Relaxed structures from a DFT study of B on O's site in MgAl2O4 (Fd-3m)

They can include metastable forms and reference structures, such as a clean host or a free molecule. Learned potentials proposed many of the starting structures, and made any amorphous part.

A periodic cell (Al52BMg26O103, charge +1), relaxed in r2SCAN:
182
Lattice="12.1271 4.0424 0 4.0424 0 12.1271 0 -12.1271 4.0424" pbc="T T T"
Mg 9.104 1.006 1.009
O 1.906 -2.09 1.907
O 10.004 -2.125 1.915
O 12.239 0.128 1.905
O 4.125 0.185 1.926
Al 2.034 -3.976 1.974
Al 8.093 -2.011 2.026
Al 6.086 0.002 2.023
Al 12.113 2.038 2.027
O 3.944 -4.129 2.134
O 6.168 -1.892 2.133
O 7.984 -0.109 2.137
O 10.204 2.13 2.136
Mg 7.092 -5.029 3.021
Mg 3.026 -0.988 3.043
Mg 11.112 -0.996 3.026
O 6.21 -8.205 3.902
O 1.954 -7.824 3.88
Al 1.952 -5.922 3.901
O 3.909 -5.945 3.929
O 12.055 -5.936 3.934
O 2.121 -4.086 3.894
O 10.239 -4.148 3.946
O 7.971 -1.909 3.937
O 6.164 -0.095 3.93
O 11.995 2.12 3.946
Al 8.114 -8.08 4.032
Al 4.05 -4.012 4.036
Al 12.145 -4.048 4.01
Al 6.066 -2.011 4.045
Al 10.12 -6.055 4.054
Al 8.083 -0.004 4.053
Al 10.09 2.004 4.051
O 4.148 -10.152 4.187
O 10.007 -7.962 4.158
O 8.192 -6.159 4.158
O 5.959 -3.931 4.156
O 4.157 -2.11 4.151
O 12.217 -2.14 4.174
O 1.866 0.091 4.179
O 9.995 0.098 4.161
O 8.189 1.897 4.165
Mg 5.251 -6.943 4.944
Mg 5.017 1.028 5.029
Mg 9.106 -3.026 5.056
Mg 13.129 1.029 5.068
Mg 1.018 -11.026 5.187
Al 2.58 -7.761 5.545
O 8.194 -7.958 5.947
O 1.973 -6.1 5.852
O 4.164 -3.918 5.944
O 6.024 -10.213 5.954
O 10.002 -6.173 5.962
O 12.286 -4.052 5.995
O 5.957 -2.118 5.954
O 8.2 0.094 5.962
O 9.992 1.89 5.967
Al 4.202 -10.052 6.059
O 4.208 -8.109 6.137
Al 10.101 -8.088 6.075
Al 8.109 -6.041 6.079
Al 6.081 -4.012 6.079
Al 4.049 -2.01 6.067
Al 12.164 -2.035 6.081
Al 10.116 -0.019 6.067
Al 8.082 2.008 6.069
Al 14.128 4.014 6.107
O 12 -8.189 6.211
O 6.21 -5.909 6.198
O 7.992 -4.129 6.195
O 2.141 -1.924 6.189
O 10.252 -1.942 6.183
O 3.919 -0.1 6.168
O 12.038 -0.128 6.177
B 1.437 -8.998 6.483
Mg 7.113 -9.072 7.092
Mg 11.104 -5.119 7.143
Mg 3.052 -5.009 7.078
Mg 7.073 -1.008 7.085
O 3.852 -9.984 7.879
O 2.023 -8.298 7.918
O 10.172 -8.222 7.994
O 7.984 -5.945 7.995
O 6.171 -4.142 7.994
O 3.943 -1.91 7.976
O 12.052 -1.931 7.966
O 10.232 -0.129 7.975
Al 4.046 -8.083 8.081
Al 12.066 -8.118 8.146
Al 6.071 -6.058 8.094
Al 8.088 -4.03 8.107
Al 10.116 -2.034 8.094
Al 4.044 0 8.088
Al 12.139 -0.009 8.091
Al 14.158 2.014 8.1
Al 1.883 -10.176 8.178
O 5.954 -7.984 8.209
O 4.126 -6.194 8.18
O 10.002 -3.935 8.222
O 8.2 -2.118 8.21
O 5.949 0.113 8.193
O 14.044 0.105 8.203
O 12.244 1.895 8.204
O 12.082 -6.249 8.372
Mg 9.096 -7.069 9.123
Mg 13.124 -3.061 9.111
Mg 5.061 -3.012 9.117
Mg 9.103 0.998 9.08
O 4.117 -7.997 9.968
O 5.935 -6.18 9.996
O 14.013 -6.199 10.041
O 8.186 -3.909 10.018
O 9.999 -2.122 10.009
O 4.148 0.119 9.997
O 12.241 0.1 10.001
O 14.049 1.905 10.003
Al 6.06 -8.091 10.106
O 12.233 -8.031 10.069
Al 4.03 -6.065 10.105
Al 10.098 -4.038 10.136
Al 8.086 -1.996 10.121
Al 6.051 0.025 10.115
Al 14.15 -0.006 10.111
Al 12.143 2.014 10.102
O 6.157 -10.001 10.204
O 7.969 -8.202 10.219
Al 12.074 -6.101 10.196
O 3.932 -4.156 10.208
O 12.008 -4.165 10.248
O 6.17 -1.869 10.233
O 14.255 -1.926 10.21
O 7.967 -0.072 10.235
O 10.218 2.124 10.208
O 10.173 -5.949 10.281
Mg 3.016 -9.099 11.133
Mg 7.059 -5.045 11.117
Mg 11.113 -1.001 11.13
Mg 15.161 3.045 11.12
Mg 11.092 -9.13 11.155
O 7.968 -10 12.018
O 6.164 -8.198 12.009
O 14.265 -8.206 12.04
O 3.933 -5.954 12.009
O 10.211 -4.135 12.046
O 7.964 -1.868 12.036
O 14.262 -0.114 12.014
O 12.038 2.128 12.007
Al 6.053 -10.112 12.113
Al 8.082 -8.08 12.119
O 12.002 -5.95 12.066
Al 4.042 -4.031 12.121
Al 12.12 -4.03 12.144
Al 6.047 -1.97 12.131
Al 14.149 -2.02 12.13
O 6.159 -0.039 12.058
Al 8.066 0.031 12.14
Al 10.145 2.026 12.108
O 4.143 -10.217 12.234
O 9.991 -7.968 12.242
O 8.182 -6.163 12.243
Al 10.086 -6.048 12.158
O 5.954 -3.886 12.215
O 14.032 -3.928 12.243
O 4.143 -2.114 12.242
O 12.237 -2.119 12.246
O 9.98 0.132 12.245
Mg 5.054 -7.071 13.128
Mg 9.089 -3.003 13.137
Mg 13.15 -7.074 13.151
O 5.941 -10.213 14.017
O 8.205 -7.958 14.022
O 12.247 -3.914 14.048
Al 4.039 -10.105 14.144
Al 10.119 -8.086 14.13
O 9.989 -6.167 14.063
Al 8.08 -6.044 14.132
O 3.925 -8.187 14.243
O 12.03 -8.201 14.25
O 6.159 -5.868 14.184
Al 14.152 -4.034 14.152
O 14.262 -5.948 14.274
Mg 7.103 -9.123 15.062

A periodic cell (Al52BMg26O103, charge +3), relaxed in r2SCAN:
182
Lattice="12.1271 4.0424 0 4.0424 0 12.1271 0 -12.1271 4.0424" pbc="T T T"
Mg 9.13 1.012 0.996
O 1.859 -2.171 1.844
O 9.999 -2.146 1.907
O 12.219 0.088 1.891
Al 2.001 -4.071 1.977
Al 8.11 -2.051 2.023
Al 6.224 -0.019 2.046
Al 12.098 1.994 1.987
O 3.932 -4.124 2.132
O 6.151 -1.892 2.138
O 8.034 -0.121 2.131
O 3.765 0.164 2.064
O 10.214 2.132 2.136
Mg 7.08 -5.063 3.032
Mg 3.057 -1.432 3.041
Mg 11.106 -1.019 3.023
O 2.064 0.157 3.763
O 3.917 -5.947 3.926
O 12.015 -5.92 3.933
O 2.142 -4.1 3.908
O 10.219 -4.146 3.942
O 7.983 -1.91 3.929
O 6.173 -0.104 3.912
O 12.056 2.16 3.907
O 6.145 -8.223 3.959
Al 8.074 -8.09 4.049
Al 10.089 -6.057 4.043
Al 2.009 -6.008 4.012
Al 12.119 -4.025 4.035
Al 10.11 2.017 4.042
O 9.991 -7.978 4.145
Al 4.076 -4.073 4.063
Al 6.103 -2.04 4.07
Al 8.121 -0.006 4.062
O 8.203 1.9 4.149
O 4.122 -10.223 4.21
O 1.926 -7.969 4.194
O 8.185 -6.183 4.157
O 5.979 -3.95 4.167
O 4.226 -2.173 4.224
O 12.244 -2.12 4.154
O 10.016 0.115 4.158
Mg 0.919 -11.163 4.953
Mg 5.064 -7.032 5.032
Mg 9.091 -3.035 5.06
Mg 5.053 1.002 5.054
Mg 13.121 1.01 5.066
O 1.904 -6.056 5.942
O 10.003 1.927 5.944
O 5.956 -10.259 5.994
Al 4.187 -9.944 6.032
Al 10.083 -8.088 6.044
O 8.189 -7.979 5.95
Al 2.007 -7.842 6.05
O 10.001 -6.178 5.953
O 4.173 -3.939 5.971
O 12.28 -3.929 5.966
O 5.98 -2.127 5.977
O 8.196 0.115 5.952
O 3.861 -8.173 6.145
O 11.995 -8.194 6.147
Al 8.085 -6.061 6.067
Al 6.085 -4.043 6.081
Al 4.073 -2.036 6.103
Al 12.091 -1.971 6.055
Al 10.1 0.014 6.071
O 6.173 -5.958 6.181
O 7.986 -4.158 6.185
O 2.14 -1.887 6.16
O 10.211 -1.908 6.171
O 3.91 -0.102 6.177
O 12 -0.087 6.18
Al 14.17 4.025 6.228
B 2.619 -11.347 6.664
Mg 7.11 -9.089 7.094
Mg 3.042 -4.994 7.105
Mg 11.11 -5.044 7.064
Mg 7.098 -1.009 7.091
O 3.893 -9.964 7.938
O 2.099 -8.171 7.904
O 10.211 -8.186 7.969
Al 12.067 -8.081 8.024
O 7.973 -5.963 7.976
O 6.178 -4.158 7.986
O 3.926 -1.911 7.99
O 12.01 -1.9 7.959
O 10.206 -0.11 7.973
Al 4.056 -8.03 8.099
Al 6.07 -6.057 8.083
Al 8.091 -4.049 8.092
Al 10.101 -2.02 8.09
Al 4.06 -0.005 8.119
Al 12.106 0.012 8.094
Al 14.142 2.004 8.122
Al 1.989 -9.941 8.233
O 5.929 -7.989 8.166
O 4.135 -6.174 8.179
O 12.296 -6.181 8.167
O 10.009 -3.938 8.202
O 8.204 -2.139 8.206
O 5.954 0.109 8.19
O 14.015 0.12 8.205
O 12.231 1.925 8.197
Mg 9.079 -7.078 9.095
Mg 5.058 -3.039 9.102
Mg 13.098 -2.992 9.105
Mg 9.088 1.017 9.07
O 12.336 -8.001 9.904
O 4.119 -7.991 9.97
O 5.936 -6.195 9.98
O 14.076 -6.219 10.001
O 8.206 -3.945 10.006
O 10.004 -2.138 10.013
O 4.157 0.113 10.013
O 12.21 0.106 10.007
O 14.017 1.9 10.013
Al 8.084 -10.102 10.103
Al 6.056 -8.092 10.103
Al 4.031 -6.06 10.105
Al 12.109 -6.081 10.123
Al 10.113 -4.054 10.101
Al 8.093 -2.037 10.103
Al 6.06 -0.003 10.082
Al 14.131 -0.009 10.114
Al 12.114 2.012 10.11
O 6.161 -9.996 10.203
O 7.961 -8.197 10.203
O 10.237 -5.987 10.202
O 3.919 -4.161 10.199
O 12.044 -4.189 10.2
O 6.187 -1.914 10.206
O 14.249 -1.92 10.207
O 7.981 -0.105 10.21
O 10.19 2.106 10.237
Mg 11.135 -9.083 11.092
Mg 7.069 -5.078 11.095
Mg 11.089 -1.001 11.146
Mg 15.142 3.026 11.102
Mg 3.049 -9.088 11.157
O 7.966 -9.993 12.006
O 6.161 -8.197 12.007
O 3.923 -5.971 12.002
O 12.032 -5.993 12.005
O 10.238 -4.181 12.002
O 7.963 -1.891 12.049
O 6.158 -0.113 11.992
O 14.251 -0.128 12.009
O 11.993 2.104 12.036
Al 6.065 -10.103 12.124
O 14.254 -8.2 12.084
Al 8.079 -8.088 12.117
Al 10.107 -6.084 12.129
Al 4.029 -4.061 12.105
Al 12.136 -4.058 12.126
Al 6.038 -2.052 12.085
Al 14.143 -2.03 12.123
Al 8.032 -0.001 12.063
Al 10.115 2.009 12.11
O 4.154 -10.227 12.243
O 10 -7.988 12.231
O 8.198 -6.177 12.23
O 5.942 -3.957 12.204
O 14.032 -3.941 12.238
O 4.131 -2.144 12.21
O 12.223 -2.14 12.24
O 9.906 0.087 12.339
Mg 5.051 -7.072 13.127
Mg 9.123 -3.054 13.107
Mg 13.12 -7.074 13.196
O 5.958 -10.218 14.043
O 8.191 -7.976 14.036
O 9.996 -6.182 14.043
O 12.234 -3.945 14.036
Al 4.045 -10.096 14.145
Al 10.092 -8.095 14.148
Al 8.09 -6.06 14.133
Al 14.153 -4.044 14.153
O 3.943 -8.188 14.261
O 11.991 -8.212 14.281
O 6.174 -5.952 14.252
O 14.263 -5.947 14.268
Mg 7.067 -9.082 15.152

A periodic cell (Al52BMg26O103, charge -2, atomic moments summing to 0.6 μB), relaxed in r2SCAN:
182
Lattice="12.1271 4.0424 0 4.0424 0 12.1271 0 -12.1271 4.0424" pbc="T T T"
Mg 9.079 1.017 0.997
O 4.279 0.002 1.848
O 1.902 -2.091 1.893
O 9.992 -2.114 1.897
O 12.227 0.148 1.894
Al 2.023 -3.987 2.011
Al 8.096 -2.016 2.029
Al 6.102 -0.007 1.994
Al 12.107 2.041 2.018
O 3.933 -4.115 2.128
O 6.218 -1.924 2.135
O 7.997 -0.107 2.139
O 10.179 2.127 2.126
Mg 7.065 -5.026 3.029
Mg 11.075 -0.946 3.002
Mg 2.973 -0.844 2.981
O 6.184 -8.183 3.933
O 3.918 -5.899 3.935
O 11.948 -5.933 3.859
O 2.121 -4.093 3.922
O 10.184 -4.127 3.891
O 7.986 -1.899 3.946
O 6.187 -0.099 3.934
O 11.972 2.129 3.933
O 4.279 -10.271 4.034
Al 8.079 -8.067 4.032
O 1.838 -7.816 4.034
Al 1.981 -5.993 4.023
Al 10.087 -6.039 4.017
Al 4.029 -3.99 4.032
Al 12.106 -3.989 4.02
Al 6.056 -1.995 4.035
Al 10.075 2.039 4.04
O 9.985 -7.963 4.135
O 8.187 -6.156 4.139
O 5.947 -3.902 4.147
O 4.135 -2.077 4.134
O 12.19 -2.022 4.117
Al 8.074 0.016 4.054
O 9.969 0.14 4.162
O 8.166 1.933 4.159
O 1.842 0.007 4.283
Mg 0.887 -11.224 4.885
Mg 5.047 -7.046 5.037
Mg 9.121 -3.014 5.059
Mg 5.07 1.013 5.078
Mg 13.13 1.06 5.051
O 5.978 -10.23 5.93
O 8.182 -7.963 5.944
O 9.995 -6.161 5.936
O 1.877 -6.123 5.931
O 4.149 -3.909 5.949
O 12.108 -3.78 5.89
O 5.949 -2.112 5.949
Al 4.018 -10.149 6.033
Al 1.958 -8.081 6.035
Al 12.099 -1.954 6.029
O 8.173 0.14 5.966
O 9.968 1.935 5.964
B 2.03 -10.069 6.101
Al 10.085 -8.077 6.063
Al 8.092 -6.049 6.054
Al 6.064 -4.025 6.054
Al 4.031 -2 6.051
Al 10.084 0.039 6.079
O 11.956 -8.221 6.165
O 3.981 -8.127 6.199
O 6.183 -5.929 6.159
O 7.98 -4.138 6.153
O 2.132 -1.928 6.213
O 10.182 -1.842 6.174
O 3.928 -0.102 6.192
O 12 -0.055 6.178
Mg 11.261 -5.097 7.014
Mg 7.037 -9.079 7.07
Mg 3.03 -5.063 7.063
Mg 7.077 -1.007 7.077
O 10.176 -8.2 7.977
O 7.984 -5.942 7.961
O 6.194 -4.137 7.957
O 3.941 -1.905 7.98
O 12.008 -1.873 7.97
O 10.207 -0.079 7.989
Al 1.999 -10.105 8.088
O 4.014 -9.939 8.063
O 2.172 -8.092 8.062
Al 4.039 -8.071 8.078
Al 12.106 -8.076 8.114
Al 6.072 -6.044 8.083
Al 8.118 -4.044 8.059
Al 10.115 -2.019 8.067
Al 4.041 0.007 8.082
Al 12.123 0.019 8.084
Al 14.159 2.015 8.088
O 5.982 -7.93 8.216
O 4.18 -6.123 8.21
O 10.031 -3.946 8.161
O 8.209 -2.138 8.172
O 5.954 0.123 8.187
O 14.044 0.11 8.197
O 12.245 1.92 8.199
O 12.113 -6.216 8.327
Mg 9.096 -7.055 9.101
Mg 5.053 -3.047 9.073
Mg 13.115 -3.002 9.11
Mg 9.087 1.036 9.119
O 4.178 -7.927 10.026
O 14.008 -6.182 10.032
O 5.971 -6.134 10.009
O 8.205 -3.937 9.97
O 10.003 -2.141 9.971
O 4.146 0.116 9.985
O 12.246 0.12 9.991
O 14.039 1.913 9.991
Al 8.068 -10.076 10.117
Al 6.065 -8.053 10.115
Al 14.114 -8.093 10.144
O 12.193 -7.995 10.082
Al 12.094 -6.081 10.148
Al 4.051 -6.045 10.107
Al 10.109 -4.048 10.089
Al 8.088 -2.03 10.079
Al 6.072 -0.004 10.081
Al 14.149 0.006 10.103
Al 12.133 2.04 10.095
O 6.176 -9.972 10.24
O 7.974 -8.168 10.243
O 3.93 -4.133 10.219
O 12.002 -4.143 10.232
O 6.179 -1.933 10.169
O 14.255 -1.888 10.225
O 7.985 -0.136 10.177
O 10.253 2.147 10.187
O 10.171 -5.944 10.268
Mg 3.032 -9.077 11.084
Mg 7.091 -5.027 11.127
Mg 11.139 -1.032 11.079
Mg 15.141 3.041 11.095
Mg 11.072 -9.103 11.165
O 6.179 -0.161 11.94
O 7.97 -9.978 12.033
O 6.167 -8.173 12.034
O 14.26 -8.199 12.04
O 3.934 -5.926 12.024
O 11.986 -5.935 12.043
O 10.198 -4.127 12.028
O 7.984 -1.93 11.973
O 14.254 -0.093 12.016
O 12.035 2.149 12
Al 6.06 -10.083 12.145
Al 4.038 -4.02 12.122
Al 12.112 -4.026 12.125
Al 6.068 -2.015 12.096
Al 14.15 -2.01 12.121
Al 8.117 -0.007 12.103
Al 10.139 2.006 12.107
O 4.145 -10.203 12.227
Al 8.063 -8.072 12.173
Al 10.077 -6.04 12.155
O 5.95 -3.903 12.222
O 14.03 -3.919 12.217
O 4.14 -2.111 12.217
O 12.242 -2.12 12.233
O 10.076 0.086 12.202
O 9.967 -7.958 12.272
O 8.173 -6.159 12.27
Mg 13.12 -7.068 13.12
Mg 9.094 -2.988 13.148
Mg 5.059 -7.045 13.157
O 5.945 -10.209 14.044
O 12.233 -3.919 14.028
Al 4.023 -10.083 14.124
O 8.157 -7.976 14.093
O 9.975 -6.159 14.062
Al 14.138 -4.033 14.122
O 3.9 -8.169 14.221
Al 10.078 -8.078 14.171
Al 8.059 -6.05 14.174
O 6.162 -5.873 14.232
O 14.226 -5.937 14.217
O 12.015 -8.174 14.253
Mg 6.999 -9.144 15.335

A periodic cell (Al52BMg26O103, atomic moments summing to 1.7 μB), relaxed in r2SCAN:
182
Lattice="12.1271 4.0424 0 4.0424 0 12.1271 0 -12.1271 4.0424" pbc="T T T"
Mg 9.088 1.005 1.007
O 1.905 -2.118 1.902
O 9.993 -2.121 1.906
O 4.208 0.09 1.9
O 12.229 0.117 1.901
Al 2.021 -4.025 2.014
Al 8.087 -2.02 2.025
Al 6.088 -0.011 2.014
Al 12.111 2.006 2.033
O 3.93 -4.141 2.127
O 6.187 -1.915 2.133
O 7.984 -0.112 2.136
O 10.193 2.117 2.14
Mg 7.07 -5.044 3.027
Mg 3.015 -0.962 3.016
Mg 11.101 -0.993 3.027
O 6.181 -8.196 3.931
O 3.926 -5.935 3.932
O 11.967 -5.931 3.881
O 2.126 -4.127 3.923
O 10.202 -4.137 3.919
O 7.976 -1.907 3.937
O 6.177 -0.106 3.931
O 12.003 2.124 3.943
Al 8.088 -8.083 4.035
Al 2.009 -6.027 4.025
Al 10.083 -6.043 4.026
Al 4.038 -4.023 4.036
Al 12.121 -4.02 4.035
Al 6.061 -2.014 4.04
Al 8.081 0.004 4.048
O 4.207 -10.222 4.128
O 10.016 -7.973 4.146
O 1.898 -7.909 4.128
O 8.191 -6.173 4.144
O 5.95 -3.924 4.147
O 4.146 -2.111 4.144
O 12.226 -2.098 4.142
Al 10.094 2.022 4.054
O 1.9 0.09 4.21
O 9.987 0.116 4.161
O 8.186 1.916 4.163
Mg 0.737 -11.386 4.778
Mg 5.058 -7.061 5.036
Mg 9.097 -3.024 5.055
Mg 5.057 1.002 5.063
Mg 13.137 1.021 5.057
O 5.991 -10.215 5.95
O 8.192 -7.973 5.945
O 9.998 -6.173 5.946
O 1.905 -6.127 5.948
O 4.151 -3.923 5.949
O 12.212 -3.87 5.939
B 1.98 -10.142 6.023
O 5.952 -2.124 5.952
O 8.185 0.116 5.959
O 9.984 1.915 5.964
Al 4.123 -10.104 6.06
Al 10.082 -8.092 6.078
Al 2.018 -7.997 6.06
Al 8.087 -6.059 6.059
Al 6.063 -4.037 6.056
Al 4.041 -2.015 6.059
Al 12.108 -1.989 6.053
Al 10.095 0.009 6.071
Al 14.137 4.029 6.09
O 3.947 -8.175 6.18
O 11.967 -8.238 6.194
O 6.175 -5.95 6.166
O 7.976 -4.152 6.165
O 2.133 -1.918 6.186
O 10.203 -1.893 6.172
O 3.928 -0.108 6.186
O 12.007 -0.092 6.174
Mg 7.084 -9.086 7.083
Mg 11.162 -5.067 7.054
Mg 3.041 -5.037 7.076
Mg 7.076 -1.014 7.075
O 3.946 -9.986 7.989
O 2.138 -8.177 7.989
O 10.199 -8.199 7.987
O 7.976 -5.957 7.968
O 6.178 -4.154 7.965
O 3.934 -1.913 7.98
O 12.015 -1.904 7.97
O 10.211 -0.107 7.979
Al 4.045 -8.077 8.087
Al 12.121 -8.085 8.103
Al 6.066 -6.061 8.08
Al 8.095 -4.048 8.075
Al 10.108 -2.026 8.078
Al 4.04 -0.004 8.09
Al 12.12 0.001 8.082
Al 14.146 2.012 8.081
Al 2.017 -10.104 8.168
O 5.957 -7.969 8.197
O 4.155 -6.165 8.194
O 10.009 -3.944 8.182
O 8.2 -2.139 8.185
O 5.95 0.109 8.192
O 14.034 0.106 8.192
O 12.233 1.909 8.19
O 12.212 -6.18 8.254
Mg 9.09 -7.068 9.104
Mg 5.057 -3.043 9.084
Mg 13.123 -3.025 9.101
Mg 9.095 1.018 9.095
O 4.151 -7.968 9.999
O 12.226 -7.981 10.027
O 5.953 -6.167 9.995
O 14.034 -6.175 10.038
O 8.198 -3.941 9.987
O 10.002 -2.14 9.987
O 4.15 0.108 10.017
O 12.232 0.107 9.99
O 14.024 1.896 9.98
Al 8.076 -10.1 10.113
Al 6.061 -8.08 10.11
Al 4.041 -6.059 10.105
Al 12.107 -6.071 10.134
Al 10.106 -4.048 10.1
Al 8.095 -2.03 10.094
Al 6.081 -0.011 10.082
Al 14.14 -0.007 10.1
Al 12.122 2.021 10.094
O 6.167 -9.992 10.223
O 7.969 -8.189 10.225
O 10.201 -5.954 10.233
O 12.014 -4.155 10.223
O 3.928 -4.147 10.213
O 6.184 -1.929 10.192
O 14.256 -1.908 10.215
O 7.988 -0.12 10.202
O 10.225 2.135 10.205
Mg 3.036 -9.082 11.13
Mg 11.099 -9.097 11.13
Mg 7.077 -5.051 11.115
Mg 11.119 -1.02 11.106
Mg 15.121 2.999 11.078
O 7.967 -9.992 12.023
O 6.165 -8.191 12.022
O 14.257 -8.203 12.034
O 3.929 -5.945 12.013
O 12.003 -5.949 12.03
O 10.21 -4.147 12.019
O 7.987 -1.922 12.004
O 6.194 -0.155 11.966
O 14.257 -0.103 12.011
O 12.031 2.135 12.006
Al 6.061 -10.102 12.134
Al 8.075 -8.082 12.142
Al 10.092 -6.058 12.138
Al 4.038 -4.035 12.121
Al 12.121 -4.037 12.129
Al 6.078 -2.038 12.109
Al 14.145 -2.017 12.125
Al 8.102 -0.002 12.122
Al 10.129 2.015 12.111
O 4.149 -10.22 12.238
O 9.985 -7.971 12.247
O 8.184 -6.171 12.247
O 5.947 -3.927 12.227
O 14.034 -3.924 12.234
O 4.146 -2.105 12.23
O 12.236 -2.127 12.236
O 10.024 0.106 12.229
Mg 5.054 -7.059 13.139
Mg 13.127 -7.072 13.13
Mg 9.1 -3.024 13.143
O 5.95 -10.218 14.043
O 9.987 -6.171 14.047
O 12.234 -3.925 14.036
Al 4.028 -10.088 14.127
O 8.18 -7.976 14.056
Al 14.142 -4.03 14.14
O 3.923 -8.179 14.243
Al 10.096 -8.083 14.152
Al 8.075 -6.059 14.154
O 6.168 -5.927 14.247
O 14.238 -5.941 14.236
O 12.019 -8.192 14.256
Mg 7.053 -9.107 15.205

A periodic cell (Al52BMg26O103, charge +2, atomic moments summing to 0.6 μB), relaxed in r2SCAN:
182
Lattice="12.1271 4.0424 0 4.0424 0 12.1271 0 -12.1271 4.0424" pbc="T T T"
Mg 9.109 1.005 0.998
O 1.868 -2.173 1.86
O 9.994 -2.144 1.91
O 12.217 0.089 1.895
Al 2.004 -4.066 1.989
Al 8.099 -2.044 2.023
Al 6.187 -0.005 2.05
O 3.797 0.209 2.018
Al 12.092 1.993 1.995
O 3.932 -4.14 2.129
O 6.145 -1.889 2.138
O 8.013 -0.121 2.135
O 10.191 2.111 2.143
Mg 7.075 -5.061 3.032
Mg 3.039 -1.307 3.035
Mg 11.107 -1.022 3.028
O 2.019 0.208 3.796
O 3.923 -5.952 3.929
O 12.007 -5.937 3.923
O 10.218 -4.151 3.939
O 2.135 -4.123 3.914
O 7.976 -1.914 3.93
O 6.171 -0.108 3.922
O 12.046 2.152 3.909
O 6.151 -8.214 3.951
Al 8.069 -8.094 4.046
Al 10.087 -6.064 4.041
Al 2.013 -6.029 4.018
Al 12.125 -4.04 4.039
Al 10.11 2.018 4.046
O 9.981 -7.985 4.141
Al 4.061 -4.067 4.052
Al 6.086 -2.036 4.061
Al 8.112 -0.006 4.062
O 4.13 -10.211 4.209
O 1.926 -7.977 4.191
O 8.183 -6.183 4.153
O 5.967 -3.944 4.16
O 4.196 -2.165 4.196
O 12.244 -2.131 4.153
O 10.01 0.109 4.161
O 8.198 1.901 4.159
Mg 0.879 -11.249 4.916
Mg 5.057 -7.05 5.043
Mg 9.094 -3.035 5.055
Mg 5.068 1.007 5.072
Mg 13.123 1.009 5.057
O 9.992 -6.181 5.95
O 1.909 -6.09 5.947
O 5.953 -10.249 5.996
O 8.179 -7.981 5.951
O 4.164 -3.937 5.963
O 12.279 -3.937 5.964
O 5.967 -2.128 5.967
O 8.196 0.11 5.957
O 10.004 1.919 5.95
Al 4.145 -9.996 6.106
O 11.936 -8.223 6.14
Al 10.067 -8.101 6.052
Al 2.021 -7.896 6.063
Al 8.082 -6.061 6.063
Al 6.077 -4.044 6.073
Al 4.059 -2.033 6.086
Al 12.103 -1.989 6.056
Al 10.103 0.007 6.07
O 3.88 -8.183 6.162
O 6.171 -5.955 6.177
O 7.981 -4.154 6.176
O 2.135 -1.885 6.15
O 10.216 -1.913 6.17
O 3.916 -0.107 6.173
O 12.007 -0.096 6.176
B 2.447 -11.3 6.489
Mg 7.095 -9.09 7.102
Mg 11.121 -5.058 7.063
Mg 3.04 -5.011 7.098
Mg 7.093 -1.018 7.085
O 2.117 -8.183 7.923
O 3.986 -9.908 8.03
O 10.208 -8.191 7.978
Al 12.093 -8.069 8.012
O 7.979 -5.953 7.973
O 6.18 -4.153 7.977
O 3.92 -1.915 7.98
O 12.016 -1.906 7.961
O 10.21 -0.115 7.972
Al 4.074 -8.038 8.117
Al 6.075 -6.05 8.088
Al 8.095 -4.046 8.086
Al 10.107 -2.025 8.088
Al 4.053 -0.005 8.106
Al 12.11 0.005 8.089
Al 14.137 2.008 8.107
Al 2.062 -9.995 8.189
O 5.958 -7.958 8.187
O 4.145 -6.167 8.189
O 12.293 -6.167 8.174
O 10.013 -3.939 8.195
O 8.209 -2.139 8.199
O 5.953 0.106 8.183
O 14.018 0.117 8.198
O 12.227 1.92 8.192
Mg 9.084 -7.073 9.095
Mg 5.05 -3.045 9.091
Mg 13.115 -3.01 9.097
Mg 9.093 1.011 9.077
O 12.329 -7.997 9.908
O 4.14 -7.96 10
O 5.948 -6.173 9.992
O 14.078 -6.206 9.998
O 8.211 -3.943 10.001
O 10.006 -2.138 10.008
O 4.149 0.105 9.999
O 12.209 0.104 10.003
O 14.012 1.899 10.004
Al 8.088 -10.101 10.111
Al 6.067 -8.078 10.113
Al 4.038 -6.053 10.112
Al 12.125 -6.07 10.099
Al 10.116 -4.053 10.099
Al 8.096 -2.033 10.105
Al 6.064 -0.017 10.069
Al 14.129 -0.01 10.11
Al 12.107 2.01 10.11
O 6.175 -9.988 10.218
O 7.973 -8.192 10.214
Al 14.17 -8.087 10.232
O 10.239 -5.979 10.202
O 3.916 -4.156 10.204
O 12.039 -4.175 10.206
O 6.191 -1.935 10.187
O 14.248 -1.918 10.208
O 7.987 -0.111 10.21
O 10.191 2.11 10.236
Mg 3.05 -9.083 11.143
Mg 11.139 -9.078 11.085
Mg 7.079 -5.065 11.105
Mg 11.083 -0.999 11.147
Mg 15.136 3.019 11.097
O 6.148 -0.143 11.936
O 7.973 -9.994 12.014
O 6.171 -8.192 12.016
O 3.921 -5.962 12.011
O 12.033 -5.984 11.999
O 10.233 -4.175 12.006
O 7.961 -1.9 12.042
O 14.245 -0.124 12.009
O 11.985 2.105 12.033
Al 6.068 -10.1 12.127
O 14.252 -8.2 12.062
Al 8.086 -8.088 12.124
Al 10.113 -6.081 12.125
Al 4.027 -4.057 12.112
Al 12.134 -4.055 12.124
Al 6.043 -2.053 12.085
Al 14.14 -2.028 12.123
Al 8.018 0.01 12.094
Al 10.091 2.017 12.126
O 4.153 -10.225 12.237
O 10.005 -7.987 12.232
O 8.204 -6.177 12.232
O 5.941 -3.956 12.211
O 14.032 -3.938 12.238
O 4.13 -2.144 12.213
O 12.221 -2.135 12.241
O 9.909 0.088 12.334
Mg 5.049 -7.072 13.129
Mg 9.112 -3.05 13.115
Mg 13.121 -7.076 13.178
O 5.956 -10.222 14.036
O 8.192 -7.978 14.038
O 9.999 -6.183 14.039
O 12.231 -3.942 14.036
Al 4.043 -10.102 14.14
Al 10.094 -8.095 14.149
Al 8.091 -6.064 14.137
Al 14.151 -4.045 14.152
O 3.941 -8.193 14.259
O 11.995 -8.212 14.273
O 6.175 -5.957 14.254
O 14.257 -5.95 14.261
Mg 7.069 -9.096 15.161
